Relaxed structures: BaSrCaLaTe4

In BaSrCaLaTe4, every Ca atom was replaced by Mg, Zn or Cd. Each began in the structure of BaSrCaLaTe4, and the atoms and the lattice relaxed within its symmetry.

BaSrCaLaTe4 (P2/m), relaxed in LDA (VASP):
{"group": "P2/m", "cell": {"a": 7.894, "b": 4.556, "c": 7.989, "beta": 109.27}, "sites": [["Ba", "1e", 0.5, 0.5, 0], ["Ca", "1f", 0, 0.5, 0.5], ["La", "1g", 0.5, 0, 0.5], ["Sr", "1a", 0, 0, 0], ["Te", "2m", 0.2338, 0, 0.7287], ["Te", "2n", 0.2447, 0.5, 0.2631]]}

BaSrCaLaTe4 (P2/m), relaxed in HISS (our DFT code):
{"group": "P2/m", "cell": {"a": 8.092, "b": 4.659, "c": 8.161, "beta": 109.23}, "sites": [["Ba", "1e", 0.5, 0.5, 0], ["Ca", "1f", 0, 0.5, 0.5], ["La", "1g", 0.5, 0, 0.5], ["Sr", "1a", 0, 0, 0], ["Te", "2m", 0.2355, 0, 0.7296], ["Te", "2n", 0.2461, 0.5, 0.2631]]}

BaSrMgLaTe4 (P2/m), relaxed in PBEsol (our DFT code):
{"group": "P2/m", "cell": {"a": 7.936, "b": 4.513, "c": 7.952, "beta": 109.32}, "sites": [["Ba", "1e", 0.5, 0.5, 0], ["La", "1g", 0.5, 0, 0.5], ["Mg", "1f", 0, 0.5, 0.5], ["Sr", "1a", 0, 0, 0], ["Te", "2m", 0.221, 0, 0.7158], ["Te", "2n", 0.2393, 0.5, 0.2677]]}

BaSrMgLaTe4 (P2/m), relaxed in r2SCAN+D4+SOC (our DFT code):
{"group": "P2/m", "cell": {"a": 8.031, "b": 4.559, "c": 8.037, "beta": 109.25}, "sites": [["Ba", "1e", 0.5, 0.5, 0], ["La", "1g", 0.5, 0, 0.5], ["Mg", "1f", 0, 0.5, 0.5], ["Sr", "1a", 0, 0, 0], ["Te", "2m", 0.2205, 0, 0.7157], ["Te", "2n", 0.2384, 0.5, 0.2675]]}

BaSrMgLaTe4 (P2/m), relaxed in HISS (our DFT code):
{"group": "P2/m", "cell": {"a": 8.024, "b": 4.563, "c": 8.043, "beta": 109.29}, "sites": [["Ba", "1e", 0.5, 0.5, 0], ["La", "1g", 0.5, 0, 0.5], ["Mg", "1f", 0, 0.5, 0.5], ["Sr", "1a", 0, 0, 0], ["Te", "2m", 0.2208, 0, 0.7157], ["Te", "2n", 0.239, 0.5, 0.268]]}

BaSrMgLaTe4 (P2/m), relaxed in HSE06 (our DFT code):
{"group": "P2/m", "cell": {"a": 8.027, "b": 4.561, "c": 8.04, "beta": 109.3}, "sites": [["Ba", "1e", 0.5, 0.5, 0], ["La", "1g", 0.5, 0, 0.5], ["Mg", "1f", 0, 0.5, 0.5], ["Sr", "1a", 0, 0, 0], ["Te", "2m", 0.2204, 0, 0.7151], ["Te", "2n", 0.239, 0.5, 0.2685]]}

BaSrZnLaTe4 (P2/m), relaxed in PBEsol (our DFT code):
{"group": "P2/m", "cell": {"a": 7.886, "b": 4.502, "c": 8.025, "beta": 109.24}, "sites": [["Ba", "1f", 0, 0.5, 0.5], ["La", "1g", 0.5, 0, 0.5], ["Sr", "1a", 0, 0, 0], ["Te", "2m", 0.29, 0, 0.779], ["Te", "2n", 0.2712, 0.5, 0.2399], ["Zn", "1e", 0.5, 0.5, 0]]}

BaSrZnLaTe4 (P2/m), relaxed in HISS (our DFT code):
{"group": "P2/m", "cell": {"a": 7.971, "b": 4.593, "c": 8.151, "beta": 109.06}, "sites": [["Ba", "1f", 0, 0.5, 0.5], ["La", "1g", 0.5, 0, 0.5], ["Sr", "1a", 0, 0, 0], ["Te", "2m", 0.2851, 0, 0.7723], ["Te", "2n", 0.2716, 0.5, 0.2418], ["Zn", "1e", 0.5, 0.5, 0]]}

BaSrZnLaTe4 (P2/m), relaxed in HSE06 (our DFT code):
{"group": "P2/m", "cell": {"a": 7.969, "b": 4.597, "c": 8.16, "beta": 109.09}, "sites": [["Ba", "1f", 0, 0.5, 0.5], ["La", "1g", 0.5, 0, 0.5], ["Sr", "1a", 0, 0, 0], ["Te", "2m", 0.2853, 0, 0.772], ["Te", "2n", 0.2718, 0.5, 0.2421], ["Zn", "1e", 0.5, 0.5, 0]]}

BaSrCdLaTe4 (P2/m), relaxed in PBEsol (our DFT code):
{"group": "P2/m", "cell": {"a": 7.922, "b": 4.556, "c": 8.127, "beta": 109.53}, "sites": [["Ba", "1f", 0, 0.5, 0.5], ["Cd", "1e", 0.5, 0.5, 0], ["La", "1g", 0.5, 0, 0.5], ["Sr", "1a", 0, 0, 0], ["Te", "2m", 0.2824, 0, 0.7703], ["Te", "2n", 0.2663, 0.5, 0.2453]]}

BaSrCdLaTe4 (P2/m), relaxed in LDA (VASP):
{"group": "P2/m", "cell": {"a": 7.86, "b": 4.507, "c": 8.051, "beta": 109.5}, "sites": [["Ba", "1f", 0, 0.5, 0.5], ["Cd", "1e", 0.5, 0.5, 0], ["La", "1g", 0.5, 0, 0.5], ["Sr", "1a", 0, 0, 0], ["Te", "2m", 0.2824, 0, 0.7717], ["Te", "2n", 0.2657, 0.5, 0.2444]]}

BaSrCdLaTe4 (P2/m), relaxed in HISS (our DFT code):
{"group": "P2/m", "cell": {"a": 8.012, "b": 4.611, "c": 8.247, "beta": 109.37}, "sites": [["Ba", "1f", 0, 0.5, 0.5], ["Cd", "1e", 0.5, 0.5, 0], ["La", "1g", 0.5, 0, 0.5], ["Sr", "1a", 0, 0, 0], ["Te", "2m", 0.2811, 0, 0.768], ["Te", "2n", 0.2662, 0.5, 0.2458]]}

BaSrCdLaTe4 (P2/m), relaxed in HSE06 (our DFT code):
{"group": "P2/m", "cell": {"a": 8.009, "b": 4.623, "c": 8.262, "beta": 109.39}, "sites": [["Ba", "1f", 0, 0.5, 0.5], ["Cd", "1e", 0.5, 0.5, 0], ["La", "1g", 0.5, 0, 0.5], ["Sr", "1a", 0, 0, 0], ["Te", "2m", 0.2806, 0, 0.7665], ["Te", "2n", 0.2665, 0.5, 0.2465]]}
